Monoclinic Cs2CeI5Br from first principles

Cs2CeI5Br was built from Cs2CeCl6 (P-3m1) by replacing Cl by Br, then replacing 83.3% of the Br by I in an ordered pattern.

Method
r2SCAN: meta-GGA DFT (VASP), gave the structure
HSE06: hybrid DFT (VASP), relaxed for itself
PBEsol: plane-wave DFT (GPAW), relaxed for itself
PBEsol+U: plane-wave DFT (VASP; U = 4.5 eV on Ce f), at the r2SCAN geometry

Computing times, on virtual CPUs of a shared Intel Xeon server
Method | k-points | One run
r2SCAN (VASP) | 4×4×4 | not given
r2SCAN (GPAW) | 4×4×4 | 5 min on 8 CPUs
PBEsol (GPAW) | 4×4×4 | 3.2 min on 4 CPUs
PBEsol+U (VASP) | 4×4×4 | not given
MS2 (VASP) | 4×4×4 | not given
HSE06 (VASP) | 3×3×3 | not given
DD-r2SCANH (VASP) | 2×2×3 | not given
One run is the wall time to compute the 9-atom cell from scratch, at fixed geometry with those k-points, plus any analysis of its bands, orbitals and charges, which differs between methods. One run of DD-r2SCANH (VASP) leaves out the run for its permittivity. Semilocal runs correct the energies, forces and stresses of HSE06 (VASP) for a coarse k-mesh, and a single run's time leaves them out.

Spin-orbit coupling is left out of the properties listed below, though the crystal holds I. The formation energy's elemental references include the Br2 molecule and the I2 molecule. The HSE06 k-mesh is coarse, which can put its gap about 0.05 eV off. A review of the runs doubts the volume per atom from HSE06 (VASP), as this method may have relaxed the cell to another structure than the given one.

Structure
The crystal is monoclinic (Cm). Its primitive cell in fractional coordinates:
a, b, c = 8.344, 8.433, 6.923 Å; α, β, γ = 90°, 87.98°, 120.35°
I 0.1793 0.8359 0.7473
I 0.8219 0.1673 0.2532
I 0.1793 0.3434 0.7473
I 0.8219 0.6546 0.2532
I 0.6692 0.8346 0.7628
Br 0.3228 0.1614 0.2206
Cs 0.3279 0.6639 0.242
Cs 0.6706 0.3353 0.7674
Ce 0.0072 0.0036 0.0063

Properties
Property | r2SCAN | HSE06 | PBEsol | PBEsol+U
Band gap (eV) | 0.90 | 1.97 | 0.82 | 1.09
Formation energy (eV/atom) | −1.807 | −1.682 | −1.633 | n/a
Volume per atom (Å³) | 46.67 | 48.79 | 43.66 | n/a

In r2SCAN the gap is direct; the valence edge is mainly I p; the conduction edge is mainly Ce f. The hybrid DD-r2SCANH in the program VASP disagrees on the band gap, giving 2.51 eV. The machine-learned potential SevenNet-l3i5 has no result, as it relaxes the crystal to another structure.